Computed properties of C8O4S2 (Pnnm)

This crystal was modelled from C8O4Se2 (Pnnm) by replacing Se by S. Relaxed with r2SCAN+D3(BJ) (VASP) in place of r2SCAN+D3(BJ) (our DFT code), this cell has proportions that differ by 3%, so its geometry is uncertain.

How was it computed?
r2SCAN+D3(BJ): meta-GGA DFT (our DFT code), gave the structure
DD-RSH-CAM: dielectric-dependent hybrid DFT (VASP), at the r2SCAN+D3(BJ) geometry
rVV10: plane-wave DFT (our DFT code), relaxed for itself

Computing times, on virtual CPUs of a shared AMD EPYC server
Method | k-points | One run
r2SCAN+D3(BJ) (our DFT code) | 5×2×2 | 54 s on 1 CPU
r2SCAN+D3(BJ) (VASP) | 5×2×2 | not given
rVV10 (our DFT code) | 5×2×2 | 35 s on 1 CPU
r2SCAN+D4 (our DFT code) | 5×2×2 | 23 s on 1 CPU
HLE17 (VASP) | 5×2×2 | not given
DD-RSH-CAM (VASP) | 3×1×1 | not given
One run is the wall time to compute the 28-atom cell from scratch, at fixed geometry with those k-points, plus any analysis of its bands, orbitals and charges, which differs between methods. One run of DD-RSH-CAM (VASP) leaves out the run for its permittivity.

The formation energy's elemental references include diamond-cubic C and the S8 molecule. DD-RSH-CAM is a range-separated dielectric-dependent hybrid on PBE, with full exact exchange at short range and a share 1/ε∞ at long range. Its range is here the published mean, and isn't fitted. By the cell's electronic permittivity in r2SCAN, 1/ε∞ is 28.9%.

Where are the atoms?
Orthorhombic, Pnnm (No. 58), with a = 4.013 Å, b = 8.817 Å, c = 11.169 Å
C 8h (0.909, 0.066, 0.1151), 8h (0.396, 0.426, 0.2506)
O 8h (0.276, 0.345, 0.1766)
S 4g (0.757, 0.177, 0)

What is known of its stability?
At 0 K, rVV10 finds no imaginary vibration at the zone centre.

What does the calculation predict?
Property | Method and value
Band gap (eV) | r2SCAN+D3(BJ) gives 1.54, DD-RSH-CAM gives 3.56, rVV10 gives 1.28
Formation energy (eV/atom) | r2SCAN+D3(BJ) gives −0.128, rVV10 gives −0.194
Volume per atom (Å³) | r2SCAN+D3(BJ) gives 14.11, rVV10 gives 14.02
Bulk modulus (GPa) | rVV10 gives 15

In r2SCAN+D3(BJ) the gap is direct; the valence edge is mainly S p; the conduction edge is mainly C p. In VASP, r2SCAN+D3(BJ) gives a volume per atom of 13.82 Å³. The hybrid HSE06+D3 in the program VASP has no result, as it relaxes the crystal to another structure. The machine-learned potential MACE-MPA-0+D3(BJ) has no result, as it relaxes the parent to another structure.